Trigonal ZnRhP2 from first principles

ZnRhP2 was modelled from ZnRuP2 (R3m; itself made from InP by substitution) by replacing Ru by Rh.

Method
We optimised the atoms and lattice with plane-wave PBEsol in VASP, keeping the symmetry. For comparison we relaxed it with the machine-learned potential PET-OMat-S.

Computing times, on virtual CPUs of a shared server
Method | k-points | One run
PBEsol (VASP) | 12×12×12 | 2.3 min on 1 CPU
PET-OMat-S | n/a | under 1 s on 1 CPU
One run is the wall time to compute the 4-atom cell from scratch, at fixed geometry with those k-points, plus any analysis of its bands, orbitals and charges, which differs between methods.

The density of states is a broadened average over interpolated bands, and can be 20% or more from the value at the Fermi level itself. The formation energy's elemental references include orthorhombic P. The Fermi velocity is from interpolated bands, which at times puts it 10 to 20% too low.

Properties
Property | Method and value
Formation energy (eV/atom) | PBEsol gives −0.129, PET-OMat-S gives −0.164
Volume per atom (Å³) | PBEsol gives 18.38, PET-OMat-S gives 19.09
Bulk modulus (GPa) | PET-OMat-S gives 88
Density of states at E_F (states/eV per atom) | PBEsol gives 0.43
Mean Fermi velocity (10⁵ m/s) | PBEsol gives 6.1

It has no band gap in PBEsol, and the states at the Fermi level are mainly Rh d and P p.

Stability
At 0 K, PET-OMat-S finds no imaginary vibration in a supercell of 32 atoms.

Structure
{"space_group": "R3m (No. 160, hexagonal axes)", "abc_angstrom": [3.763, 3.763, 17.992], "angles": [90, 90, 120], "sites": [["P", "3a", 0, 0, 0.1217], ["P", "3a", 0, 0, 0.6326], ["Zn", "3a", 0, 0, 0.4989], ["Rh", "3a", 0, 0, 0.9968]]}